Relaxed structures: InGaAsCl

In InGaAsCl, every Ga atom was replaced by Al or Sc. Each began in the structure of InGaAsCl, and the atoms and the lattice relaxed within its symmetry.

InGaAsCl (R3m), unstable to distortion according to a learned potential, relaxed in optB88-vdW (CP2K):
{"group": "R3m", "cell": {"a": 4.078, "c": 24.927}, "sites": [["As", "3a", 0, 0, 0.5708], ["Cl", "3a", 0, 0, 0.7808], ["Ga", "3a", 0, 0, 0.9316], ["In", "3a", 0, 0, 0.0508]]}

InAlAsCl (R3m), unstable to distortion according to a learned potential, relaxed in optB88-vdW (CP2K):
{"group": "R3m", "cell": {"a": 4.07, "c": 24.729}, "sites": [["Al", "3a", 0, 0, 0.0701], ["As", "3a", 0, 0, 0.4261], ["Cl", "3a", 0, 0, 0.2197], ["In", "3a", 0, 0, 0.9501]]}

InScAsCl (R3m), unstable to distortion according to a learned potential, relaxed in optB88-vdW (CP2K):
{"group": "R3m", "cell": {"a": 4.11, "c": 24.666}, "sites": [["As", "3a", 0, 0, 0.3911], ["Cl", "3a", 0, 0, 0.2013], ["In", "3a", 0, 0, 0.968], ["Sc", "3a", 0, 0, 0.1056]]}

InScAsCl (R3m), held on the lattice of InGaAsCl, relaxed in rev-vdW-DF2 (VASP):
{"group": "R3m", "cell": {"a": 4.028, "c": 24.78}, "sites": [["As", "3a", 0, 0, 0.4379], ["Cl", "3a", 0, 0, 0.2162], ["In", "3a", 0, 0, 0.9444], ["Sc", "3a", 0, 0, 0.0675]]}

InScAsCl (R3m), held on the lattice of InGaAsCl, relaxed in optB88-vdW (CP2K):
{"group": "R3m", "cell": {"a": 4.078, "c": 24.925}, "sites": [["As", "3a", 0, 0, 0.436], ["Cl", "3a", 0, 0, 0.2168], ["In", "3a", 0, 0, 0.945], ["Sc", "3a", 0, 0, 0.0683]]}
